Relaxed structures: B7N5P2

Hydrostatic pressure was applied to B7N5P2. The atoms and the lattice relaxed at each pressure.

B7N5P2 (I-4m2), at 5 GPa, relaxed in r2SCAN (VASP):
{"group": "I-4m2", "cell": {"a": 2.734, "c": 27.23}, "sites": [["B", "2b", 0, 0, 0.5], ["B", "4e", 0, 0, 0.0637], ["B", "4e", 0, 0, 0.2184], ["B", "4e", 0, 0, 0.3729], ["N", "2c", 0, 0.5, 0.25], ["N", "4f", 0, 0.5, 0.0953], ["N", "4f", 0, 0.5, 0.5319], ["P", "4f", 0, 0.5, 0.6727]]}

B7N5P2 (I-4m2), at 5 GPa, relaxed in PBEsol (VASP):
{"group": "I-4m2", "cell": {"a": 2.723, "c": 27.222}, "sites": [["B", "2b", 0, 0, 0.5], ["B", "4e", 0, 0, 0.0636], ["B", "4e", 0, 0, 0.2187], ["B", "4e", 0, 0, 0.3734], ["N", "2c", 0, 0.5, 0.25], ["N", "4f", 0, 0.5, 0.0951], ["N", "4f", 0, 0.5, 0.5318], ["P", "4f", 0, 0.5, 0.6726]]}

B7N5P2 (I-4m2), at 10 GPa, relaxed in r2SCAN (VASP):
{"group": "I-4m2", "cell": {"a": 2.719, "c": 27.098}, "sites": [["B", "2b", 0, 0, 0.5], ["B", "4e", 0, 0, 0.0637], ["B", "4e", 0, 0, 0.2185], ["B", "4e", 0, 0, 0.373], ["N", "2c", 0, 0.5, 0.25], ["N", "4f", 0, 0.5, 0.0953], ["N", "4f", 0, 0.5, 0.5319], ["P", "4f", 0, 0.5, 0.6727]]}

B7N5P2 (I-4m2), at 10 GPa, relaxed in PBEsol (VASP):
{"group": "I-4m2", "cell": {"a": 2.708, "c": 27.089}, "sites": [["B", "2b", 0, 0, 0.5], ["B", "4e", 0, 0, 0.0635], ["B", "4e", 0, 0, 0.2188], ["B", "4e", 0, 0, 0.3735], ["N", "2c", 0, 0.5, 0.25], ["N", "4f", 0, 0.5, 0.0951], ["N", "4f", 0, 0.5, 0.5318], ["P", "4f", 0, 0.5, 0.6726]]}

B7N5P2 (I-4m2), at 20 GPa, relaxed in r2SCAN (VASP):
{"group": "I-4m2", "cell": {"a": 2.692, "c": 26.856}, "sites": [["B", "2a", 0, 0, 0], ["B", "4e", 0, 0, 0.1268], ["B", "4e", 0, 0, 0.2814], ["B", "4e", 0, 0, 0.4364], ["N", "2d", 0, 0.5, 0.75], ["N", "4f", 0, 0.5, 0.0318], ["N", "4f", 0, 0.5, 0.5952], ["P", "4f", 0, 0.5, 0.1727]]}

B7N5P2 (I-4m2), at 20 GPa, relaxed in PBEsol (VASP):
{"group": "I-4m2", "cell": {"a": 2.681, "c": 26.847}, "sites": [["B", "2b", 0, 0, 0.5], ["B", "4e", 0, 0, 0.0635], ["B", "4e", 0, 0, 0.2189], ["B", "4e", 0, 0, 0.3737], ["N", "2c", 0, 0.5, 0.25], ["N", "4f", 0, 0.5, 0.095], ["N", "4f", 0, 0.5, 0.5318], ["P", "4f", 0, 0.5, 0.6726]]}
